Computed properties of SrLaPSe (R3m)

The starting structure is a calculated one from the Alexandria database (agm005213424).

Structure relaxed by r2SCAN in our DFT code. Also run on that structure: the hybrid HSE06 (our DFT code). Relaxed separately: PBEsol (our DFT code) and the machine-learned potential PET-MAD-S 1.6.

Computing times, on virtual CPUs of a shared AMD EPYC server
Method | k-points | One run
r2SCAN (our DFT code) | 8×8×8 | 61 s on 1 CPU
PBEsol (our DFT code) | 8×8×8 | 34 s on 1 CPU
MS2 (GPAW) | 8×8×8 | not given
TASK (GPAW) | 8×8×8 | not given
revM06 (VASP) | 4×4×4 | not given
HSE06 (our DFT code) | 4×4×4 | 41 s on 1 CPU
PET-MAD-S 1.6 | n/a | under 1 s on 1 CPU
One run is the wall time to compute the 4-atom cell from scratch, at fixed geometry with those k-points, plus any analysis of its bands, orbitals and charges, which differs between methods.

The formation energy's elemental references include orthorhombic P.

The crystal is trigonal (R3m). Its primitive cell in extended XYZ format, in Å:
4
Lattice="2.1817 -3.7788 0 -2.1817 -3.7788 0 0 2.5192 -7.1774" pbc="T T T"
P 0 0 -5.34
Se 0 -5.038 -1.927
Sr 0 0 -0.006
La 0 -2.519 -3.814

Sr has 3 P at 3.12 and 3 Se at 3.17 Å; La has 3 P at 2.95 and 3 Se at 3.15 Å.

Property | r2SCAN | HSE06 | PBEsol | PET-MAD-S 1.6
Band gap (eV) | 1.33 | 1.61 | 0.85 | n/a
Formation energy (eV/atom) | −2.041 | n/a | −1.756 | −2.055
Volume per atom (Å³) | 29.59 | n/a | 28.39 | 29.44
Mean static permittivity | 18.1 | n/a | n/a | n/a
Bulk modulus (GPa) | n/a | n/a | 58 | 52
Harmonic-mean electron mass (m_e) | 0.394 | n/a | 0.351 | n/a

In r2SCAN the gap is indirect; the valence edge is mainly P p and Se p; the conduction edge is mainly La d and Sr d. revM06 typically makes a semiconductor's gap 1.3 eV too wide. The hybrid revM06 in the program VASP disagrees on the band gap, giving 2.93 eV. TASK in the program GPAW disagrees on the band gap, giving 2.04 eV.

At 0 K, r2SCAN finds no imaginary vibration at the zone centre.